Relaxed structures: Zr5AgSb3

The amount of Hf in Zr5AgSb3 was varied, by putting it in place of one Zr atom (14-fold site) in cells of 36 and 18 atoms. In each cell the atoms and the lattice relaxed.

Hf substituting for Zr (14-fold site) in Zr5AgSb3 (P63/mcm), 5% Hf, relaxed in PBE (VASP):
{"group": "P312", "cell": {"a": 8.725, "c": 11.786}, "sites": [["Ag", "1c", "1/3", "2/3", 0], ["Ag", "1d", "1/3", "2/3", 0.5], ["Ag", "2h", "1/3", "2/3", 0.2499], ["Hf", "1a", 0, 0, 0], ["Sb", "6l", 0.3332, 0.0459, 0.6249], ["Sb", "6l", 0.3333, 0.046, 0.1247], ["Zr", "1b", 0, 0, 0.5], ["Zr", "1e", "2/3", "1/3", 0], ["Zr", "1f", "2/3", "1/3", 0.5], ["Zr", "2g", 0, 0, 0.2493], ["Zr", "2i", "2/3", "1/3", 0.2501], ["Zr", "6l", 0.0528, 0.3862, 0.3747], ["Zr", "6l", 0.0532, 0.3857, 0.8751]]}

Hf substituting for Zr (14-fold site) in Zr5AgSb3 (P63/mcm), 10% Hf, relaxed in PBE (VASP):
{"group": "P312", "cell": {"a": 8.723, "c": 5.888}, "sites": [["Ag", "1c", "1/3", "2/3", 0], ["Ag", "1d", "1/3", "2/3", 0.5], ["Hf", "1a", 0, 0, 0], ["Sb", "6l", 0.3332, 0.0459, 0.2493], ["Zr", "1b", 0, 0, 0.5], ["Zr", "1e", "2/3", "1/3", 0], ["Zr", "1f", "2/3", "1/3", 0.5], ["Zr", "6l", 0.0531, 0.3857, 0.7497]]}
